Relaxed structures: MgZr4Zn

Films of MgZr4Zn with (110) faces were cut to different thicknesses. Each has the bulk's composition, and bare surfaces. Indices refer to the conventional cell of the ordered crystal (P4/mmm). The in-plane lattice was held at the bulk's, and all atoms relaxed.

MgZr4Zn (P4/mmm), relaxed in PBEsol:
{"group": "P4/mmm", "cell": {"a": 3.054, "c": 13.404}, "sites": [["Mg", "1a", 0, 0, 0], ["Zn", "1d", 0.5, 0.5, 0.5], ["Zr", "2g", 0, 0, 0.3543], ["Zr", "2h", 0.5, 0.5, 0.1839]]}

The (110) surface of MgZr4Zn (P4/mmm), 4.4 Å film, relaxed in PBEsol:
12
Lattice="12.9194 0 0 0 4.4124 0 0 0 15.2134" pbc="T T F"
Zr 2.39 0 6.638
Zn 6.46 0 6.62
Zr 10.529 0 6.638
Mg 0 2.206 6.583
Zr 4.55 2.206 6.567
Zr 8.37 2.206 6.567
Mg 0 0 8.631
Zr 4.55 0 8.646
Zr 8.37 0 8.646
Zr 2.39 2.206 8.575
Zn 6.46 2.206 8.594
Zr 10.529 2.206 8.575

The (110) surface of MgZr4Zn (P4/mmm), 4.4 Å film, relaxed in r2SCAN:
12
Lattice="12.663 0 0 0 4.5508 0 0 0 15.2134" pbc="T T F"
Zn 6.332 0 6.236
Zr 2.474 0 6.636
Zr 10.189 0 6.636
Mg 0 2.275 6.636
Zr 4.668 2.275 6.567
Zr 7.995 2.275 6.567
Mg 0 0 8.578
Zr 4.668 0 8.646
Zr 7.995 0 8.646
Zr 2.474 2.275 8.577
Zr 10.189 2.275 8.577
Zn 6.332 2.275 8.977

The (110) surface of MgZr4Zn (P4/mmm), 6.6 Å film, relaxed in PBEsol:
18
Lattice="12.9194 0 0 0 4.4124 0 0 0 17.4268" pbc="T T F"
Zn 6.46 0 6.36
Mg 0 2.206 6.489
Zr 4.693 2.206 6.583
Zr 8.226 2.206 6.583
Zr 2.469 0 6.823
Zr 10.45 0 6.823
Mg 0 0 8.713
Zr 4.72 0 8.713
Zr 8.199 0 8.713
Zr 2.294 2.206 8.713
Zn 6.46 2.206 8.713
Zr 10.625 2.206 8.713
Zr 2.469 0 10.604
Zr 10.45 0 10.604
Zr 4.693 2.206 10.844
Zr 8.226 2.206 10.844
Mg 0 2.206 10.937
Zn 6.46 0 11.067

The (110) surface of MgZr4Zn (P4/mmm), 6.6 Å film, relaxed in r2SCAN:
18
Lattice="12.663 0 0 0 4.5508 0 0 0 17.4268" pbc="T T F"
Zn 6.332 0 6.176
Zr 4.667 2.275 6.494
Zr 7.996 2.275 6.494
Mg 0 2.275 6.55
Zr 2.416 0 6.755
Zr 10.247 0 6.755
Mg 0 0 8.713
Zr 4.683 0 8.713
Zr 7.98 0 8.713
Zr 2.391 2.275 8.713
Zn 6.332 2.275 8.713
Zr 10.272 2.275 8.713
Zr 2.416 0 10.672
Zr 10.247 0 10.672
Mg 0 2.275 10.876
Zr 4.667 2.275 10.933
Zr 7.996 2.275 10.933
Zn 6.332 0 11.251

The (110) surface of MgZr4Zn (P4/mmm), 8.9 Å film, relaxed in PBEsol:
24
Lattice="12.9194 0 0 0 4.4124 0 0 0 19.6402" pbc="T T F"
Zn 6.46 0 6.425
Zr 4.622 2.206 6.507
Zr 8.298 2.206 6.507
Mg 0 2.206 6.599
Zr 2.407 0 6.689
Zr 10.513 0 6.689
Mg 0 0 8.694
Zr 4.684 0 8.676
Zr 8.236 0 8.676
Zr 2.478 2.206 8.694
Zn 6.46 2.206 8.683
Zr 10.441 2.206 8.694
Zr 2.478 0 10.946
Zr 10.441 0 10.946
Mg 0 2.206 10.946
Zn 6.46 0 10.958
Zr 4.684 2.206 10.964
Zr 8.236 2.206 10.964
Mg 0 0 13.041
Zr 2.407 2.206 12.952
Zr 10.513 2.206 12.952
Zr 4.622 0 13.133
Zr 8.298 0 13.133
Zn 6.46 2.206 13.215

The (110) surface of MgZr4Zn (P4/mmm), 8.9 Å film, relaxed in r2SCAN:
24
Lattice="12.663 0 0 0 4.5508 0 0 0 19.6402" pbc="T T F"
Zn 6.332 0 6.086
Zr 4.659 2.275 6.398
Zr 8.004 2.275 6.398
Zr 2.358 0 6.665
Zr 10.305 0 6.665
Mg 0 2.275 6.667
Zr 4.669 0 8.59
Zr 7.994 0 8.59
Mg 0 0 8.718
Zr 2.545 2.275 8.685
Zn 6.332 2.275 8.731
Zr 10.118 2.275 8.685
Zn 6.332 0 10.909
Mg 0 2.275 10.922
Zr 2.545 0 10.955
Zr 10.118 0 10.955
Zr 4.669 2.275 11.05
Zr 7.994 2.275 11.05
Mg 0 0 12.974
Zr 2.358 2.275 12.975
Zr 10.305 2.275 12.975
Zr 4.659 0 13.242
Zr 8.004 0 13.242
Zn 6.332 2.275 13.554
